Relaxed structures: BiScTe3

Sheets with different numbers of (0001) layers were taken from layered BiScTe3, stacked as in the bulk. Indices refer to the conventional cell of the ordered crystal (R3m). Each sheet stands free in vacuum, and its atoms and in-plane lattice relaxed.

BiScTe3 (R3m), relaxed in r2SCAN+D3(BJ) (VASP):
{"group": "R3m", "cell": {"a": 4.239, "c": 30.349}, "sites": [["Bi", "3a", 0, 0, 0.197], ["Sc", "3a", 0, 0, 0.5944], ["Te", "3a", 0, 0, 0.4078], ["Te", "3a", 0, 0, 0.7996], ["Te", "3a", 0, 0, 0.9762]]}

BiScTe3 (R3m), relaxed in rev-vdW-DF2 (Quantum ESPRESSO):
{"group": "R3m", "cell": {"a": 4.25, "c": 30.073}, "sites": [["Bi", "3a", 0, 0, 0.8022], ["Sc", "3a", 0, 0, 0.4049], ["Te", "3a", 0, 0, 0.0221], ["Te", "3a", 0, 0, 0.2013], ["Te", "3a", 0, 0, 0.5945]]}

BiScTe3 (R3m), relaxed in HSE06+D3 (VASP):
{"group": "R3m", "cell": {"a": 4.219, "c": 30.503}, "sites": [["Bi", "3a", 0, 0, 0.1957], ["Sc", "3a", 0, 0, 0.5944], ["Te", "3a", 0, 0, 0.4095], ["Te", "3a", 0, 0, 0.7996], ["Te", "3a", 0, 0, 0.9759]]}

BiScTe3 (R3m), relaxed in LDA (SIESTA):
{"group": "R3m", "cell": {"a": 4.191, "c": 29.519}, "sites": [["Bi", "3a", 0, 0, 0.1986], ["Sc", "3a", 0, 0, 0.5958], ["Te", "3a", 0, 0, 0.4032], ["Te", "3a", 0, 0, 0.798], ["Te", "3a", 0, 0, 0.9794]]}

A sheet of BiScTe3 (R3m), 1 layer, relaxed in r2SCAN+D3(BJ) (VASP):
5
Lattice="4.2462 0 0 -2.1231 3.6773 0 0 0 20.1601" pbc="T T F"
Te 2.123 1.226 6.506
Te 0 2.452 8.279
Bi 0 0 10.195
Sc 2.123 1.226 12.208
Te 0 2.452 13.638

A sheet of BiScTe3 (R3m), 1 layer, relaxed in rev-vdW-DF2 (Quantum ESPRESSO):
5
Lattice="4.2494 0 0 -2.1247 3.6801 0 0 0 20.1601" pbc="T T F"
Te 2.125 1.227 6.48
Te 0 2.453 8.276
Bi 0 0 10.212
Sc 2.125 1.227 12.212
Te 0 2.453 13.644

A sheet of BiScTe3 (R3m), 1 layer, relaxed in HSE06+D3 (VASP):
5
Lattice="4.2273 0 0 -2.1136 3.6609 0 0 0 20.1601" pbc="T T F"
Te 2.114 1.22 6.534
Te 0 2.441 8.269
Bi 0 0 10.163
Sc 2.114 1.22 12.212
Te 0 2.441 13.647

A sheet of BiScTe3 (R3m), 1 layer, relaxed in LDA (SIESTA):
5
Lattice="4.1897 0 0 -2.0949 3.6284 0 0 0 20.1601" pbc="T T F"
Te 2.095 1.209 6.489
Te 0 2.419 8.295
Bi 0 0 10.237
Sc 2.095 1.209 12.195
Te 0 2.419 13.609

A sheet of BiScTe3 (R3m), 2 layers, relaxed in r2SCAN+D3(BJ) (VASP):
10
Lattice="4.2457 0 0 -2.1228 3.6769 0 0 0 30.1202" pbc="T T F"
Te 2.123 1.226 6.364
Te 0 2.451 8.135
Bi 0 0 10.055
Sc 2.123 1.226 12.042
Te 0 2.451 13.486
Te 0 0 16.61
Te 2.123 1.226 18.386
Bi 0 2.451 20.305
Sc 0 0 22.318
Te 2.123 1.226 23.748

A sheet of BiScTe3 (R3m), 2 layers, relaxed in rev-vdW-DF2 (Quantum ESPRESSO):
10
Lattice="4.2551 0 0 -2.1276 3.6851 0 0 0 30.1202" pbc="T T F"
Te 2.128 1.228 6.399
Te 0 2.457 8.189
Bi 0 0 10.128
Sc 2.128 1.228 12.098
Te 0 2.457 13.556
Te 0 0 16.521
Te 2.128 1.228 18.325
Bi 0 2.457 20.269
Sc 0 0 22.268
Te 2.128 1.228 23.697

A sheet of BiScTe3 (R3m), 2 layers, relaxed in HSE06+D3 (VASP):
10
Lattice="4.2253 0 0 -2.1127 3.6592 0 0 0 30.1202" pbc="T T F"
Te 2.113 1.22 6.355
Te 0 2.439 8.089
Bi 0 0 9.986
Sc 2.113 1.22 12.016
Te 0 2.439 13.461
Te 0 0 16.676
Te 2.113 1.22 18.413
Bi 0 2.439 20.307
Sc 0 0 22.356
Te 2.113 1.22 23.792

A sheet of BiScTe3 (R3m), 2 layers, relaxed in LDA (SIESTA):
10
Lattice="4.1929 0 0 -2.0965 3.6312 0 0 0 30.1202" pbc="T T F"
Te 2.096 1.21 6.517
Te 0 2.421 8.317
Bi 0 0 10.265
Sc 2.096 1.21 12.185
Te 0 2.421 13.642
Te 0 0 16.412
Te 2.096 1.21 18.231
Bi 0 2.421 20.183
Sc 0 0 22.144
Te 2.096 1.21 23.556
